Relaxed structures: ScAlN2

The amount of Si in ScAlN2 was varied, by putting it in place of one N atom in cells of 28, 16 and 8 atoms. In each cell the atoms and the lattice relaxed.

Si substituting for N in ScAlN2 (R-3m), 7.14% Si, relaxed in PBE (VASP):
{"group": "R3", "cell": {"a": 8.332, "c": 14.962}, "sites": [["Al", "3a", 0, 0, 0.4995], ["Al", "9b", 0.0344, 0.2266, 0.1644], ["Al", "9b", 0.0984, 0.7249, 0.4947], ["N", "3a", 0, 0, 0.2422], ["N", "9b", 0.0422, 0.2276, 0.4238], ["N", "9b", 0.0532, 0.2542, 0.9153], ["N", "9b", 0.142, 0.701, 0.7558], ["N", "9b", 0.1487, 0.7167, 0.2453], ["Sc", "3a", 0, 0, 0.989], ["Sc", "9b", 0.0443, 0.2441, 0.6645], ["Sc", "9b", 0.1469, 0.7172, 0.998], ["Si", "3a", 0, 0, 0.784]]}

Si substituting for N in ScAlN2 (R-3m), 7.14% Si, relaxed in optB88-vdW (CP2K):
{"group": "R3", "cell": {"a": 8.313, "c": 14.937}, "sites": [["Al", "3a", 0, 0, 0.4994], ["Al", "9b", 0.0347, 0.2268, 0.1645], ["Al", "9b", 0.0998, 0.7247, 0.4946], ["N", "3a", 0, 0, 0.2424], ["N", "9b", 0.0426, 0.2279, 0.4237], ["N", "9b", 0.0532, 0.2545, 0.9157], ["N", "9b", 0.142, 0.7014, 0.7558], ["N", "9b", 0.1478, 0.716, 0.245], ["Sc", "3a", 0, 0, 0.9895], ["Sc", "9b", 0.0443, 0.2442, 0.6644], ["Sc", "9b", 0.1469, 0.7172, 0.9981], ["Si", "3a", 0, 0, 0.7829]]}

Si substituting for N in ScAlN2 (R-3m), 12.5% Si, relaxed in PBE (VASP):
{"group": "R3m", "cell": {"a": 6.523, "c": 14.905}, "sites": [["Al", "3a", 0, 0, 0.4843], ["Al", "9b", 0.0625, 0.5312, 0.5126], ["N", "3a", 0, 0, 0.7608], ["N", "9b", 0.1715, 0.343, 0.5799], ["N", "9b", 0.1812, 0.3624, 0.0794], ["Sc", "3a", 0, 0, 0.0256], ["Sc", "9b", 0.1718, 0.3435, 0.3325], ["Si", "3a", 0, 0, 0.2163]]}

Si substituting for N in ScAlN2 (R-3m), 12.5% Si, relaxed in PBEsol (GPAW):
{"group": "R3m", "cell": {"a": 6.449, "c": 14.733}, "sites": [["Al", "3a", 0, 0, 0.4885], ["Al", "9b", 0.0591, 0.5296, 0.5101], ["N", "3a", 0, 0, 0.7588], ["N", "9b", 0.1703, 0.3407, 0.5796], ["N", "9b", 0.179, 0.3581, 0.0809], ["Sc", "3a", 0, 0, 0.0233], ["Sc", "9b", 0.1716, 0.3432, 0.3329], ["Si", "3a", 0, 0, 0.2189]]}

Si substituting for N in ScAlN2 (R-3m), 12.5% Si, relaxed in optB88-vdW (CP2K):
{"group": "R3m", "cell": {"a": 6.51, "c": 14.895}, "sites": [["Al", "3a", 0, 0, 0.4837], ["Al", "9b", 0.0615, 0.5307, 0.5131], ["N", "3a", 0, 0, 0.7616], ["N", "9b", 0.1717, 0.3435, 0.58], ["N", "9b", 0.1817, 0.3634, 0.0786], ["Sc", "3a", 0, 0, 0.0256], ["Sc", "9b", 0.1721, 0.3443, 0.3325], ["Si", "3a", 0, 0, 0.2165]]}

Si substituting for N in ScAlN2 (R-3m), 25% Si, relaxed in PBE (VASP):
8
Lattice="3.0588 0 0 -1.5294 -2.649 0 0 -1.766 -11.5312" pbc="T T T"
N 0 -3.532 -10.308
Al 1.529 -2.649 -9.334
Si 0 -1.766 -7.295
Sc 1.529 -0.883 -5.112
N 1.529 -2.649 -3.808
Al 0 -1.766 -2.696
N 1.529 -0.883 -1.55
Sc 1.529 -2.649 -0.257

Si substituting for N in ScAlN2 (R-3m), 25% Si, relaxed in optB88-vdW (CP2K):
8
Lattice="3.0575 0 0 -1.5288 -2.6479 0 0 -1.7652 -11.5015" pbc="T T T"
N 0 -3.53 -10.278
Al 1.529 -2.648 -9.31
Si 0 -1.765 -7.272
Sc 1.529 -0.883 -5.102
N 1.529 -2.648 -3.8
Al 0 -1.765 -2.691
N 1.529 -0.883 -1.545
Sc 1.529 -2.648 -0.257
